Magnetic moments of MgCrB3O7 (Cmme)

The starting structure is that of CaAlB3O7 (Cmme), with Al replaced by Cr, and Ca replaced by Mg.

Method
VASP relaxed the atoms and the lattice in PBE+U, with PBE PAW potentials (B, O, Mg, Cr_pv), a 520 eV cutoff, Gaussian smearing of 0.05 eV, U = 3.7 eV on Cr d and 4×4×5 k-points along the computed cell's own vectors. r2SCAN was run once at that geometry, with no U, from the same starting spins. Its potential for Cr has the 3p shell in the core. The spins are collinear and spin–orbit coupling is left out, so no moment has an orbital part. An atom's moment is the part within a sphere round it, so the atoms' moments needn't add up to the cell's. In a test, such moments on V to Ni lay typically 0.2 to 0.4 μB from measured ordered moments. In a test, a search of spin orders like the one below ended with antiparallel spins for three in four known antiferromagnets, and with parallel ones for seven in eight ferromagnets.

Computing times, on virtual CPUs of a shared Intel Xeon server
Method | k-points | Work | Runs | Total CPU time
PBE+U (VASP) | 4×4×5 | 1 cell of 24 atoms, relaxed | 4 | 38 min
r2SCAN (VASP) | 4×4×5 | 1 cell of 24 atoms, fixed geometry | 1 | 26 min
A total includes any relaxation, mostly from another method's geometry, and further runs for band edges, spin states, other properties or references, whose cells and meshes can differ.

A machine-learned potential finds that the relaxed structure, once disturbed, distorts and gains about 46 meV per atom or more. The PBE+U formation energy is against the pure elements, each relaxed by the same method but with no U on Cr. It includes the fitted corrections of Wang et al. (2021) that the Materials Project uses: −0.687 eV for each O and −1.999 eV for each Cr. In a test on known compounds, such values lay typically 0.05 eV per atom from measured enthalpies, and over 0.18 in one case of ten. It doesn't show whether the crystal is stable against other compounds.

Structure
The crystal is orthorhombic (Cmme). Its 24-atom cell in extended XYZ format, in Å:
24
Lattice="3.91 -5.9406 0 3.91 5.9406 0 0 0 4.4917" pbc="T T T"
B 3.91 -4.275 2.034
B 3.91 1.665 2.457
B 1.955 0 2.246
B 3.91 -1.665 2.034
B 3.91 4.275 2.457
B 5.865 0 2.246
O 3.91 4.265 1.051
O 3.91 -1.675 3.441
O 2.741 0.898 3.118
O 5.079 0.898 3.118
O 1.169 -0.898 3.118
O 5.079 -0.898 1.373
O 6.651 -0.898 3.118
O 3.91 -4.265 3.441
O 2.741 -0.898 1.373
O 3.91 -2.97 1.372
O 3.91 2.97 3.12
O 6.651 0.898 1.373
O 1.169 0.898 1.373
O 3.91 1.675 1.051
Mg 1.955 2.97 0
Mg 1.955 -2.97 0
Cr 3.91 0 0
Cr 0 0 0

Spin moments in μB, in the same order of atoms:
PBE+U: −0.01 0.01 0.00 0.01 −0.01 0.00 0.01 −0.01 −0.02 −0.02 0.02 −0.02 0.02 0.01 −0.02 0.00 0.00 0.02 0.02 −0.01 0.00 0.00 2.96 −2.96
r2SCAN: −0.01 0.01 0.00 0.01 −0.01 0.00 0.00 0.00 −0.01 −0.01 0.01 −0.01 0.01 0.00 −0.01 0.00 0.00 0.01 0.01 0.00 0.00 0.00 2.90 −2.90

Results
Property | Method and value
Net spin moment of the 24-atom cell | PBE+U gives 0.00 μB, r2SCAN gives 0.00 μB
Formation energy | PBE+U gives −2.703 eV/atom
Volume | PBE+U gives 8.69 Å³ per atom

In PBE+U the state given has antiparallel spins that cancel, and a gap at the computed k-points. Its spins started with sizes of 4 μB on Cr. The crystal was first relaxed from a start with parallel spins, and one other pattern of signs was then tried at that geometry. That lay 1 meV per atom of Cr below the first state, so it was relaxed in its turn and is the one given. The first had parallel spins, with a net moment of 6.00 μB for this cell. So small a difference leaves the true order open. The relaxation kept the symmetry of the atoms and their starting spins. Any distortions of under 0.02 Å were then averaged out.